Computed properties of Ca2ZrSnS6 (P21/c)

The starting structure is that of BaZrS3 (Pnma), with half of the Zr replaced by Sn and Ba replaced by Ca in one ordered arrangement.

Structure relaxed by PBEsol in the program VASP. Also run on that structure: the hybrid PBE0@PBE (GPAW) and r2SCAN (VASP). Relaxed separately: the machine-learned potential PET-OMAD-S.

Computing times, on virtual CPUs of a shared Intel Xeon server
Method | k-points | One run
PBEsol (VASP) | 4×3×2 | not given
r2SCAN (VASP) | 4×3×2 | not given
PBE0@PBE (GPAW) | 2×2×1 | 2.6 min on 4 CPUs
PET-OMAD-S | n/a | under 1 s on 1 CPU
One run is the wall time to compute the 20-atom cell from scratch, at fixed geometry with those k-points, plus any analysis of its bands, orbitals and charges, which differs between methods.

The formation energy's elemental references include the S8 molecule.

Monoclinic, P21/c (No. 14), with a = 6.507 Å, b = 6.996 Å, c = 11.470 Å, β = 124.0°
S 4e (0.382, 0.463, 0.2494), 4e (0.120, 0.314, 0.4389), 4e (0.745, 0.311, 0.0675)
Ca 4e (0.210, 0.096, 0.2454)
Zr 2b (1/2, 0, 0)
Sn 2c (0, 0, 1/2)

Ca has 6 S at 2.78 to 3.01 Å; Zr has 6 S at 2.52 to 2.55 Å; Sn has 6 S at 2.55 to 2.56 Å.

At 0 K, PBEsol finds no imaginary vibration at the zone centre.

Property | Method and value
Band gap (eV) | PBEsol gives 0.71, PBE0@PBE gives 2.27, r2SCAN gives 1.02
Formation energy (eV/atom) | PBEsol gives −1.422, PET-OMAD-S gives −1.437
Volume per atom (Å³) | PBEsol gives 21.65, PET-OMAD-S gives 21.59
Bulk modulus (GPa) | PBEsol gives 68, PET-OMAD-S gives 66
Harmonic-mean electron mass (m_e) | PBEsol gives 0.492
Harmonic-mean hole mass (m_e) | PBEsol gives 0.56
Shear modulus (GPa) | PBEsol gives 33, PET-OMAD-S gives 30

In PBEsol the gap is direct; the valence edge is mainly S p; the conduction edge is mainly S p, Zr d and Sn s.